Relaxed structures: CoAl

In CoAl, one Al atom in 16 was replaced by Cr or Mo. All runs used one cell of 32 atoms, in which the atoms and the lattice relaxed.

Cr substituting for Al in CoAl (Pm-3m), 1 in 16, spin-polarized, relaxed in PBEsol (VASP):
{"group": "Fm-3m", "cell": {"a": 11.294}, "sites": [["Al", "4b", 0, 0, 0.5], ["Al", "8c", 0.25, 0.25, 0.25], ["Al", "24d", 0, 0.25, 0.25], ["Al", "24e", 0, 0, 0.2489], ["Co", "32f", 0.1246, 0.1246, 0.1246], ["Co", "32f", 0.125, 0.125, 0.375], ["Cr", "4a", 0, 0, 0]]}

Mo substituting for Al in CoAl (Pm-3m), 1 in 16, spin-polarized, relaxed in PBEsol (VASP):
{"group": "Fm-3m", "cell": {"a": 11.345}, "sites": [["Al", "4b", 0, 0, 0.5], ["Al", "8c", 0.25, 0.25, 0.25], ["Al", "24d", 0, 0.25, 0.25], ["Al", "24e", 0, 0, 0.2527], ["Co", "32f", 0.1243, 0.1243, 0.1243], ["Co", "32f", 0.1256, 0.1256, 0.3744], ["Mo", "4a", 0, 0, 0]]}
